Relaxed structures: ScInS2

In ScInS2, every Sc atom was replaced by Al, Ga, Y or La. Each began in the structure of ScInS2, and the atoms and the lattice relaxed within its symmetry.

ScInS2 (R-3m), relaxed in optB88-vdW (CP2K):
{"group": "R-3m", "cell": {"a": 3.753, "c": 22.375}, "sites": [["In", "3b", 0, 0, 0.5], ["S", "6c", 0, 0, 0.2697], ["Sc", "3a", 0, 0, 0]]}

AlInS2 (R-3m), unstable to distortion according to a learned potential, relaxed in TM (VASP):
{"group": "R-3m", "cell": {"a": 3.496, "c": 22.458}, "sites": [["Al", "3a", 0, 0, 0], ["In", "3b", 0, 0, 0.5], ["S", "6c", 0, 0, 0.2745]]}

AlInS2 (R-3m), unstable to distortion according to a learned potential, relaxed in HSE06 (our DFT code):
{"group": "R-3m", "cell": {"a": 3.543, "c": 22.508}, "sites": [["Al", "3a", 0, 0, 0], ["In", "3b", 0, 0, 0.5], ["S", "6c", 0, 0, 0.2751]]}

AlInS2 (R-3m), unstable to distortion according to a learned potential, relaxed in optB88-vdW (CP2K):
{"group": "R-3m", "cell": {"a": 3.573, "c": 22.597}, "sites": [["Al", "3a", 0, 0, 0], ["In", "3b", 0, 0, 0.5], ["S", "6c", 0, 0, 0.2752]]}

GaInS2 (R-3m), unstable to distortion according to a learned potential, relaxed in TM (VASP):
{"group": "R-3m", "cell": {"a": 3.55, "c": 22.356}, "sites": [["Ga", "3a", 0, 0, 0], ["In", "3b", 0, 0, 0.5], ["S", "6c", 0, 0, 0.2724]]}

GaInS2 (R-3m), unstable to distortion according to a learned potential, relaxed in HSE06 (our DFT code):
{"group": "R-3m", "cell": {"a": 3.604, "c": 22.38}, "sites": [["Ga", "3a", 0, 0, 0], ["In", "3b", 0, 0, 0.5], ["S", "6c", 0, 0, 0.2734]]}

GaInS2 (R-3m), unstable to distortion according to a learned potential, relaxed in optB88-vdW (CP2K):
{"group": "R-3m", "cell": {"a": 3.669, "c": 22.214}, "sites": [["Ga", "3a", 0, 0, 0], ["In", "3b", 0, 0, 0.5], ["S", "6c", 0, 0, 0.272]]}

YInS2 (R-3m), relaxed in TM (VASP):
{"group": "R-3m", "cell": {"a": 3.922, "c": 22.495}, "sites": [["In", "3b", 0, 0, 0.5], ["S", "6c", 0, 0, 0.2652], ["Y", "3a", 0, 0, 0]]}

YInS2 (R-3m), relaxed in optB88-vdW (CP2K):
{"group": "R-3m", "cell": {"a": 3.982, "c": 22.482}, "sites": [["In", "3b", 0, 0, 0.5], ["S", "6c", 0, 0, 0.2665], ["Y", "3a", 0, 0, 0]]}

LaInS2 (R-3m), relaxed in optB88-vdW (CP2K):
{"group": "R-3m", "cell": {"a": 4.258, "c": 22.295}, "sites": [["In", "3b", 0, 0, 0.5], ["La", "3a", 0, 0, 0], ["S", "6c", 0, 0, 0.2634]]}

YInS2 (R-3m), held on the lattice of ScInS2, relaxed in r2SCAN (our DFT code):
{"group": "R-3m", "cell": {"a": 3.754, "c": 22.289}, "sites": [["In", "3b", 0, 0, 0.5], ["S", "6c", 0, 0, 0.2625], ["Y", "3a", 0, 0, 0]]}

YInS2 (R-3m), held on the lattice of ScInS2, relaxed in TM (VASP):
{"group": "R-3m", "cell": {"a": 3.703, "c": 22.3}, "sites": [["In", "3b", 0, 0, 0.5], ["S", "6c", 0, 0, 0.2615], ["Y", "3a", 0, 0, 0]]}

YInS2 (R-3m), held on the lattice of ScInS2, relaxed in optB88-vdW (CP2K):
{"group": "R-3m", "cell": {"a": 3.753, "c": 22.375}, "sites": [["In", "3b", 0, 0, 0.5], ["S", "6c", 0, 0, 0.2631], ["Y", "3a", 0, 0, 0]]}
